Relaxed structures: RbI

In RbI, a fraction x of the I atoms was replaced by Br. Every composition used one cell of 8 atoms with 4 of these sites, and the atoms and the lattice relaxed.

RbI (Fm-3m), relaxed in optB88-vdW (CP2K):
{"group": "Fm-3m", "cell": {"a": 7.339}, "sites": [["I", "4b", 0, 0, 0.5], ["Rb", "4a", 0, 0, 0]]}

Rb4I3Br (Pm-3m), relaxed in optB88-vdW (CP2K):
{"group": "Pm-3m", "cell": {"a": 7.245}, "sites": [["Br", "1b", 0.5, 0.5, 0.5], ["I", "3d", 0, 0, 0.5], ["Rb", "1a", 0, 0, 0], ["Rb", "3c", 0, 0.5, 0.5]]}

Rb2IBr (P4/mmm), relaxed in PBEsol (Quantum ESPRESSO):
{"group": "P4/mmm", "cell": {"a": 5.016, "c": 7.094}, "sites": [["Br", "1b", 0, 0, 0.5], ["I", "1c", 0.5, 0.5, 0], ["Rb", "1a", 0, 0, 0], ["Rb", "1d", 0.5, 0.5, 0.5]]}

Rb2IBr (P4/mmm), relaxed in PBE (VASP):
{"group": "P4/mmm", "cell": {"a": 5.148, "c": 7.28}, "sites": [["Br", "1b", 0, 0, 0.5], ["I", "1c", 0.5, 0.5, 0], ["Rb", "1a", 0, 0, 0], ["Rb", "1d", 0.5, 0.5, 0.5]]}

Rb2IBr (P4/mmm), relaxed in r2SCAN (VASP):
{"group": "P4/mmm", "cell": {"a": 5.086, "c": 7.192}, "sites": [["Br", "1b", 0, 0, 0.5], ["I", "1c", 0.5, 0.5, 0], ["Rb", "1a", 0, 0, 0], ["Rb", "1d", 0.5, 0.5, 0.5]]}

Rb2IBr (P4/mmm), relaxed in optB88-vdW (CP2K):
{"group": "P4/mmm", "cell": {"a": 5.049, "c": 7.139}, "sites": [["Br", "1b", 0, 0, 0.5], ["I", "1c", 0.5, 0.5, 0], ["Rb", "1a", 0, 0, 0], ["Rb", "1d", 0.5, 0.5, 0.5]]}

Rb4IBr3 (Pm-3m), relaxed in optB88-vdW (CP2K):
{"group": "Pm-3m", "cell": {"a": 7.022}, "sites": [["Br", "3c", 0, 0.5, 0.5], ["I", "1a", 0, 0, 0], ["Rb", "1b", 0.5, 0.5, 0.5], ["Rb", "3d", 0, 0, 0.5]]}

RbBr (Fm-3m), relaxed in optB88-vdW (CP2K):
{"group": "Fm-3m", "cell": {"a": 6.888}, "sites": [["Br", "4b", 0, 0, 0.5], ["Rb", "4a", 0, 0, 0]]}
